Crystal record: Ba5YO6 (C2/m)

The starting structure is a calculated one from the Alexandria database (agm003675287).

Method
PBEsol: plane-wave DFT (Quantum ESPRESSO), gave the structure
MACE-MPA-0: machine-learned potential, relaxed for itself

Computing times, on virtual CPUs of a shared AMD EPYC server
Method | k-points | One run
PBEsol (Quantum ESPRESSO) | 6×6×5 | 4 min on 8 CPUs
r2SCAN (VASP) | 6×6×5 | not given
v2-sregTM (VASP) | 6×6×5 | not given
MACE-MPA-0 | n/a | under 1 s on 1 CPU
One run is the wall time to compute the 12-atom cell from scratch, at fixed geometry with those k-points, plus any analysis of its bands, orbitals and charges, which differs between methods.

The density of states is a broadened average over interpolated bands, and can be 20% or more from the value at the Fermi level itself.

Properties
Formation energy (eV/atom): PBEsol gives −2.700, MACE-MPA-0 gives −2.706
Volume per atom (Å³): PBEsol gives 19.20, MACE-MPA-0 gives 20.83
Bulk modulus (GPa): MACE-MPA-0 gives 58
Density of states within 0.4 eV of E_F (states/eV per atom): PBEsol gives 0.18

It has no band gap in PBEsol, and the states at the Fermi level are mainly Ba d.

Stability
At 0 K, MACE-MPA-0 finds no imaginary vibration at the zone centre.

Structure
The crystal is monoclinic (C2/m). Its primitive cell in extended XYZ format, in Å:
12
Lattice="3.2855 -5.6982 -0.0009 3.2855 5.6982 -0.0009 -2.1708 0 6.1528" pbc="T T T"
O 0.298 0 4.482
O 4.102 0 1.669
O 3.157 -1.643 4.432
O 1.243 1.643 1.719
O 1.243 -1.643 1.719
O 3.157 1.643 4.432
Y 2.2 0 3.075
Ba 0 0 0
Ba 3.285 -1.89 -0.001
Ba 3.285 1.89 -0.001
Ba 2.2 -3.792 3.075
Ba 2.2 3.792 3.075